Tl2Se5 (C2/m)

The starting structure is a calculated one, made by putting other elements into a structure from the Materials Project or the Crystallography Open Database and relaxing it with the learned potential PET-OMat.

We optimised the atoms and lattice with plane-wave r2SCAN in VASP, keeping the symmetry. We then ran the hybrid HSE06 (VASP) on the result. For comparison we relaxed it with PBEsol (VASP) and the machine-learned potential PET-MAD-S 1.6.

Computing times, on virtual CPUs of a shared Intel Xeon server
Method | k-points | One run
r2SCAN (VASP) | 6×6×8 | not given
r2SCAN (GPAW) | 6×6×8 | 8 min on 6 CPUs
PBEsol (VASP) | 6×6×8 | not given
r2SCAN+rVV10 (VASP) | 6×6×8 | not given
OFR2 (VASP) | 6×6×8 | not given
HSE06 (VASP) | 6×6×8 | not given
PET-MAD-S 1.6 | n/a | under 1 s on 1 CPU
One run is the wall time to compute the 7-atom cell from scratch, at fixed geometry with those k-points, plus any analysis of its bands, orbitals and charges, which differs between methods. HSE06 (VASP) takes its exact exchange from every second k-point along each axis.

The HSE06 k-mesh misses a band edge, which was reached by a step of 0.10 eV along the r2SCAN bands. Spin-orbit coupling is left out of the properties listed below, though the crystal holds Tl.

The crystal is monoclinic, C2/m (No. 12), with a = 10.666 Å, b = 8.392 Å, c = 4.978 Å, β = 115.8°. Its sites are Se 2a (0, 0, 0), 8j (0.4118, 0.271, 0.253); Tl 4i (0.3141, 0, 0.643).

Property | Method and value
Band gap (eV) | r2SCAN gives 0.54, HSE06 gives 0.85, PBEsol gives 0.08
Formation energy (eV/atom) | r2SCAN gives −0.196, PBEsol gives −0.146, PET-MAD-S 1.6 gives −0.225
Volume per atom (Å³) | r2SCAN gives 28.65, PBEsol gives 26.59, PET-MAD-S 1.6 gives 28.36
Bulk modulus (GPa) | PET-MAD-S 1.6 gives 24
Harmonic-mean electron mass (m_e) | r2SCAN gives 0.178

In r2SCAN the gap is indirect; the valence edge is mainly Se p; the conduction edge is mainly Se p and Se s.

At 0 K, PET-MAD-S 1.6 finds a vibration that is very soft or unstable.